Relaxed structures: ZnAl2O4

In ZnAl2O4, one Zn atom in 4 was replaced by Ru, Pt or Pb. All runs used one cell of 28 atoms, in which the atoms and the lattice relaxed.

Ru substituting for Zn in ZnAl2O4 (Fd-3m), 1 in 4, spin-polarized, relaxed in HSE06:
{"group": "P-4m2", "cell": {"a": 5.774, "c": 8.13}, "sites": [["Al", "4j", 0, 0.2519, 0.1218], ["Al", "4k", 0.252, 0.5, 0.3713], ["O", "4j", 0, 0.2202, 0.8888], ["O", "4j", 0, 0.2909, 0.3519], ["O", "4k", 0.2224, 0.5, 0.1354], ["O", "4k", 0.2789, 0.5, 0.6103], ["Ru", "1d", 0, 0, 0.5], ["Zn", "1b", 0.5, 0.5, 0], ["Zn", "2g", 0, 0.5, 0.7504]]}

Ru substituting for Zn in ZnAl2O4 (Fd-3m), 1 in 4, spin-polarized, relaxed in PBEsol:
{"group": "P-4m2", "cell": {"a": 5.761, "c": 8.182}, "sites": [["Al", "4j", 0, 0.2522, 0.1212], ["Al", "4k", 0.2525, 0.5, 0.3715], ["O", "4j", 0, 0.2216, 0.8889], ["O", "4j", 0, 0.2887, 0.3513], ["O", "4k", 0.2236, 0.5, 0.1355], ["O", "4k", 0.2779, 0.5, 0.61], ["Ru", "1d", 0, 0, 0.5], ["Zn", "1b", 0.5, 0.5, 0], ["Zn", "2g", 0, 0.5, 0.7491]]}

Ru substituting for Zn in ZnAl2O4 (Fd-3m), 1 in 4, spin-polarized, relaxed in r2SCAN:
{"group": "P-4m2", "cell": {"a": 5.75, "c": 8.2}, "sites": [["Al", "4j", 0, 0.2528, 0.1206], ["Al", "4k", 0.2523, 0.5, 0.3707], ["O", "4j", 0, 0.2212, 0.8893], ["O", "4j", 0, 0.2895, 0.3492], ["O", "4k", 0.2235, 0.5, 0.1351], ["O", "4k", 0.2779, 0.5, 0.6096], ["Ru", "1d", 0, 0, 0.5], ["Zn", "1b", 0.5, 0.5, 0], ["Zn", "2g", 0, 0.5, 0.7498]]}

Pt substituting for Zn in ZnAl2O4 (Fd-3m), 1 in 4, spin-polarized, relaxed in HSE06:
{"group": "P-4m2", "cell": {"a": 5.713, "c": 8.301}, "sites": [["Al", "4j", 0, 0.2522, 0.1195], ["Al", "4k", 0.2529, 0.5, 0.3703], ["O", "4j", 0, 0.2229, 0.8914], ["O", "4j", 0, 0.2857, 0.3443], ["O", "4k", 0.225, 0.5, 0.1368], ["O", "4k", 0.2767, 0.5, 0.6078], ["Pt", "1d", 0, 0, 0.5], ["Zn", "1b", 0.5, 0.5, 0], ["Zn", "2g", 0, 0.5, 0.7495]]}

Pt substituting for Zn in ZnAl2O4 (Fd-3m), 1 in 4, spin-polarized, relaxed in PBEsol:
{"group": "P-4m2", "cell": {"a": 5.768, "c": 8.179}, "sites": [["Al", "4j", 0, 0.2521, 0.1208], ["Al", "4k", 0.2535, 0.5, 0.3717], ["O", "4j", 0, 0.2215, 0.8886], ["O", "4j", 0, 0.2918, 0.3508], ["O", "4k", 0.2236, 0.5, 0.1353], ["O", "4k", 0.2784, 0.5, 0.6102], ["Pt", "1d", 0, 0, 0.5], ["Zn", "1b", 0.5, 0.5, 0], ["Zn", "2g", 0, 0.5, 0.7484]]}

Pt substituting for Zn in ZnAl2O4 (Fd-3m), 1 in 4, spin-polarized, relaxed in r2SCAN:
{"group": "P-4m2", "cell": {"a": 5.712, "c": 8.31}, "sites": [["Al", "4j", 0, 0.2523, 0.1192], ["Al", "4k", 0.253, 0.5, 0.3702], ["O", "4j", 0, 0.2233, 0.8913], ["O", "4j", 0, 0.2861, 0.3435], ["O", "4k", 0.2255, 0.5, 0.1364], ["O", "4k", 0.2764, 0.5, 0.6078], ["Pt", "1d", 0, 0, 0.5], ["Zn", "1b", 0.5, 0.5, 0], ["Zn", "2g", 0, 0.5, 0.7493]]}

Pb substituting for Zn in ZnAl2O4 (Fd-3m), 1 in 4, relaxed in HSE06:
{"group": "P-4m2", "cell": {"a": 5.814, "c": 8.295}, "sites": [["Al", "4j", 0, 0.2551, 0.117], ["Al", "4k", 0.2538, 0.5, 0.3645], ["O", "4j", 0, 0.2197, 0.8897], ["O", "4j", 0, 0.2997, 0.339], ["O", "4k", 0.2244, 0.5, 0.1304], ["O", "4k", 0.2785, 0.5, 0.6102], ["Pb", "1d", 0, 0, 0.5], ["Zn", "1b", 0.5, 0.5, 0], ["Zn", "2g", 0, 0.5, 0.7528]]}

Pb substituting for Zn in ZnAl2O4 (Fd-3m), 1 in 4, relaxed in PBEsol:
{"group": "P-4m2", "cell": {"a": 5.824, "c": 8.301}, "sites": [["Al", "4j", 0, 0.2552, 0.1169], ["Al", "4k", 0.2539, 0.5, 0.3648], ["O", "4j", 0, 0.2203, 0.889], ["O", "4j", 0, 0.2996, 0.3393], ["O", "4k", 0.2251, 0.5, 0.1301], ["O", "4k", 0.2776, 0.5, 0.6101], ["Pb", "1d", 0, 0, 0.5], ["Zn", "1b", 0.5, 0.5, 0], ["Zn", "2g", 0, 0.5, 0.7525]]}

Pb substituting for Zn in ZnAl2O4 (Fd-3m), 1 in 4, relaxed in r2SCAN:
{"group": "P-4m2", "cell": {"a": 5.815, "c": 8.294}, "sites": [["Al", "4j", 0, 0.2551, 0.117], ["Al", "4k", 0.2538, 0.5, 0.3644], ["O", "4j", 0, 0.2199, 0.8894], ["O", "4j", 0, 0.2998, 0.3389], ["O", "4k", 0.2246, 0.5, 0.1301], ["O", "4k", 0.2781, 0.5, 0.6102], ["Pb", "1d", 0, 0, 0.5], ["Zn", "1b", 0.5, 0.5, 0], ["Zn", "2g", 0, 0.5, 0.7528]]}
